Tetragonal Ni5TlAs from first principles

Ni5TlAs was modelled from Ni5AlAs (P4/mmm) by replacing Al by Tl.

How was it computed?
Structure relaxed by r2SCAN in the program VASP. Relaxed separately: PBEsol (VASP), the machine-learned potential PET-OMat-S and LAK (VASP).

Computing times, on virtual CPUs of a shared Intel Xeon server
Method | k-points | One run
r2SCAN (VASP) | 11×11×7 | not given
PBEsol (VASP) | 11×11×7 | not given
v2-sregTM (VASP) | 11×11×7 | not given
LAK (VASP) | 11×11×7 | not given
PET-OMat-S | n/a | under 1 s on 1 CPU
PBEsol+DMFT (w2dynamics) | 12×12×8 | 15 min on 8 CPUs
One run is the wall time to compute the 7-atom cell from scratch, at fixed geometry with those k-points, plus any analysis of its bands, orbitals and charges, which differs between methods. DMFT's k-points and times are for primitive cells, which can have fewer atoms, and one run covers its bands and all the iterations of its loop.

The properties listed below are for a state with no moment on Ni. Optical values are for the mean permittivity over polarisations, from direct transitions, broadened by 0.1 eV or more, and lack excitons, local fields and phonons. They have a k-mesh of their own (18×18×12), which can leave them a few per cent off. Free electrons have Gaussian fillings of 0.2 eV here, and an assumed damping of 0.1 eV. In tests on known metals, the reflectance of orange or red light was typically 5 points off, but up to 30 in coloured ones such as copper and gold. In tests on known crystals, the index and extinction at 193 nm were typically 0.1 off, and at times 0.6. The density of states is a broadened average over interpolated bands, and can be 20% or more from the value at the Fermi level itself.

What does the calculation predict?
Formation energy (eV/atom): r2SCAN gives −0.019, PBEsol gives −0.060, PET-OMat-S gives −0.002, LAK gives 0.116
Volume per atom (Å³): r2SCAN gives 13.11, PBEsol gives 12.94, PET-OMat-S gives 13.46, LAK gives 13.82
Reflectance at 589 nm (%): r2SCAN gives 60.6, PBEsol gives 59.5
Refractive index at 589 nm: r2SCAN gives 2.31, PBEsol gives 2.20
Extinction coefficient at 193 nm: r2SCAN gives 1.83, PBEsol gives 1.86
Bulk modulus (GPa): PET-OMat-S gives 149
Density of states at E_F (states/eV per atom): r2SCAN gives 0.24, PBEsol gives 0.26, LAK gives 0.25

It has no band gap in r2SCAN, and the states at the Fermi level are mainly Ni d. Dynamical mean-field theory (PBEsol+DMFT in w2dynamics; U = 8.5 eV and J = 0.93 eV on Ni d; a static U of 2 eV on As p) describes the paramagnet at 600 K. Such results depend on U and J, and some true Mott insulators stay metals. The paramagnet is a Fermi liquid. It has a mass enhancement of 1.5 and no large unscreened d moment.

What is known of its stability?
At 0 K, PET-OMat-S finds no imaginary vibration in a supercell of 56 atoms.

Where are the atoms?
The crystal is tetragonal (P4/mmm). Its primitive cell in fractional coordinates:
a, b, c = 3.752, 3.752, 6.517 Å; α, β, γ = 90°, 90°, 90°
Tl 0.5 0.5 0
Ni 0 0 0
Ni 0 0.5 0.2912
Ni 0 0.5 0.7088
Ni 0.5 0 0.2912
Ni 0.5 0 0.7088
As 0 0 0.5